Relaxed structures: AuCuZn2

In AuCuZn2, one Cu atom in 8 was replaced by Mn or Co. All runs used one cell of 32 atoms, in which the atoms and the lattice relaxed.

AuCuZn2 (Pmmn), relaxed in r2SCAN:
{"group": "Pmmn", "origin": 2, "cell": {"a": 4.414, "b": 5.598, "c": 4.564}, "sites": [["Au", "2a", 0.25, 0.25, 0.6833], ["Cu", "2b", 0.25, 0.75, 0.6927], ["Zn", "4e", 0.25, 0.5, 0.1872]]}

AuCuZn2 (Pmmn), relaxed in PBEsol:
{"group": "Pmmn", "origin": 2, "cell": {"a": 4.396, "b": 5.537, "c": 4.558}, "sites": [["Au", "2a", 0.25, 0.25, 0.6808], ["Cu", "2b", 0.25, 0.75, 0.6899], ["Zn", "4e", 0.25, 0.5, 0.1845]]}

Mn substituting for Cu in AuCuZn2 (Pmmn), 1 in 8, spin-polarized, relaxed in r2SCAN:
{"group": "Imm2", "cell": {"a": 8.866, "b": 11.068, "c": 9.266}, "sites": [["Au", "4c", 0.2487, 0.5, 0.3401], ["Au", "4c", 0.2499, 0.5, 0.8384], ["Au", "4d", 0, 0.2506, 0.1618], ["Au", "4d", 0, 0.2506, 0.6602], ["Cu", "2a", 0, 0, 0.1573], ["Cu", "2a", 0, 0, 0.6561], ["Cu", "2b", 0, 0.5, 0.158], ["Cu", "8e", 0.2487, 0.251, 0.8427], ["Mn", "2b", 0, 0.5, 0.6591], ["Zn", "4d", 0, 0.1249, 0.9078], ["Zn", "4d", 0, 0.125, 0.4096], ["Zn", "4d", 0, 0.3722, 0.4061], ["Zn", "4d", 0, 0.3733, 0.9144], ["Zn", "8e", 0.2446, 0.1266, 0.0888], ["Zn", "8e", 0.2492, 0.124, 0.5916]]}

Mn substituting for Cu in AuCuZn2 (Pmmn), 1 in 8, spin-polarized, relaxed in PBEsol:
{"group": "Imm2", "cell": {"a": 8.814, "b": 10.934, "c": 9.244}, "sites": [["Au", "4c", 0.2493, 0, 0.3372], ["Au", "4c", 0.2494, 0.5, 0.3377], ["Au", "4d", 0, 0.25, 0.6625], ["Au", "4d", 0, 0.2511, 0.1629], ["Cu", "2a", 0, 0, 0.158], ["Cu", "2a", 0, 0, 0.6573], ["Cu", "2b", 0, 0.5, 0.1583], ["Cu", "8e", 0.2491, 0.2503, 0.842], ["Mn", "2b", 0, 0.5, 0.6589], ["Zn", "4d", 0, 0.1252, 0.9107], ["Zn", "4d", 0, 0.1257, 0.4107], ["Zn", "4d", 0, 0.3735, 0.4098], ["Zn", "4d", 0, 0.3745, 0.9127], ["Zn", "8e", 0.2468, 0.1255, 0.0884], ["Zn", "8e", 0.2494, 0.1244, 0.5895]]}

Co substituting for Cu in AuCuZn2 (Pmmn), 1 in 8, spin-polarized, relaxed in r2SCAN:
{"group": "Imm2", "cell": {"a": 8.83, "b": 11.192, "c": 9.121}, "sites": [["Au", "4c", 0.2481, 0.5, 0.3438], ["Au", "4c", 0.2492, 0, 0.3425], ["Au", "4d", 0, 0.2459, 0.659], ["Au", "4d", 0, 0.2503, 0.1566], ["Co", "2b", 0, 0.5, 0.6435], ["Cu", "2a", 0, 0, 0.1547], ["Cu", "2a", 0, 0, 0.6563], ["Cu", "2b", 0, 0.5, 0.1521], ["Cu", "8e", 0.25, 0.2499, 0.8467], ["Zn", "4d", 0, 0.1244, 0.9084], ["Zn", "4d", 0, 0.1249, 0.4059], ["Zn", "4d", 0, 0.3731, 0.4065], ["Zn", "4d", 0, 0.3767, 0.9014], ["Zn", "8e", 0.2481, 0.3748, 0.5954], ["Zn", "8e", 0.249, 0.3756, 0.0942]]}

Co substituting for Cu in AuCuZn2 (Pmmn), 1 in 8, spin-polarized, relaxed in PBEsol:
{"group": "Imm2", "cell": {"a": 8.771, "b": 10.966, "c": 9.176}, "sites": [["Au", "4c", 0.2494, 0, 0.3389], ["Au", "4c", 0.2499, 0.5, 0.3384], ["Au", "4d", 0, 0.2461, 0.6622], ["Au", "4d", 0, 0.2508, 0.1608], ["Co", "2b", 0, 0.5, 0.6511], ["Cu", "2a", 0, 0, 0.157], ["Cu", "2a", 0, 0, 0.6575], ["Cu", "2b", 0, 0.5, 0.1551], ["Cu", "8e", 0.25, 0.2507, 0.3437], ["Zn", "4d", 0, 0.1252, 0.9131], ["Zn", "4d", 0, 0.1255, 0.4087], ["Zn", "4d", 0, 0.3755, 0.4133], ["Zn", "4d", 0, 0.3767, 0.9033], ["Zn", "8e", 0.2456, 0.3766, 0.5923], ["Zn", "8e", 0.2486, 0.3752, 0.0895]]}
